Relaxed structures: WTaSi4

Films of WTaSi4 with (100) faces were cut to different thicknesses. Each has the bulk's composition, and bare surfaces. Indices refer to the conventional cell of the ordered crystal (Cmmm). On the tetragonal axes of the simpler crystal in which Ta and W aren't told apart, (100) is of the type {110}. The in-plane lattice was held at the bulk's, and all atoms relaxed.

The (100) surface of WTaSi4 (Cmmm), 4.6 Å film, relaxed in PBE (Quantum ESPRESSO):
12
Lattice="4.606 0 0 0 8.0177 0 0 0 15.3039" pbc="T T F"
Si 0 1.531 6.291
Si 0 6.487 6.291
Ta 2.303 0 6.47
Si 2.303 2.71 6.54
Si 2.303 5.307 6.54
W 0 4.009 6.981
W 0 0 8.323
Si 2.303 1.299 8.764
Ta 2.303 4.009 8.834
Si 2.303 6.719 8.764
Si 0 2.478 9.013
Si 0 5.54 9.013

The (100) surface of WTaSi4 (Cmmm), 6.9 Å film, relaxed in PBE (Quantum ESPRESSO):
18
Lattice="4.606 0 0 0 8.0177 0 0 0 17.6078" pbc="T T F"
Si 2.303 2.745 6.401
Si 2.303 5.272 6.401
Ta 2.303 0 6.525
Si 0 1.344 6.519
Si 0 6.674 6.519
W 0 4.009 6.692
W 0 0 8.804
Si 2.303 1.304 8.804
Si 0 2.668 8.804
Ta 2.303 4.009 8.804
Si 0 5.35 8.804
Si 2.303 6.714 8.804
W 0 4.009 10.916
Ta 2.303 0 11.083
Si 0 1.344 11.089
Si 0 6.674 11.089
Si 2.303 2.745 11.207
Si 2.303 5.272 11.207

The (100) surface of WTaSi4 (Cmmm), 9.2 Å film, relaxed in PBE (Quantum ESPRESSO):
24
Lattice="4.606 0 0 0 8.0177 0 0 0 19.9116" pbc="T T F"
Si 2.303 2.744 6.41
Si 2.303 5.273 6.41
Ta 2.303 0 6.462
Si 0 1.35 6.512
Si 0 6.668 6.512
W 0 4.009 6.699
Si 2.303 1.318 8.746
Si 2.303 6.7 8.746
W 0 0 8.819
Si 0 2.664 8.816
Ta 2.303 4.009 8.8
Si 0 5.354 8.816
Ta 2.303 0 11.111
Si 0 1.345 11.095
W 0 4.009 11.092
Si 0 6.673 11.095
Si 2.303 2.691 11.165
Si 2.303 5.326 11.165
W 0 0 13.212
Si 0 2.659 13.399
Ta 2.303 4.009 13.45
Si 0 5.359 13.399
Si 2.303 1.265 13.502
Si 2.303 6.753 13.502
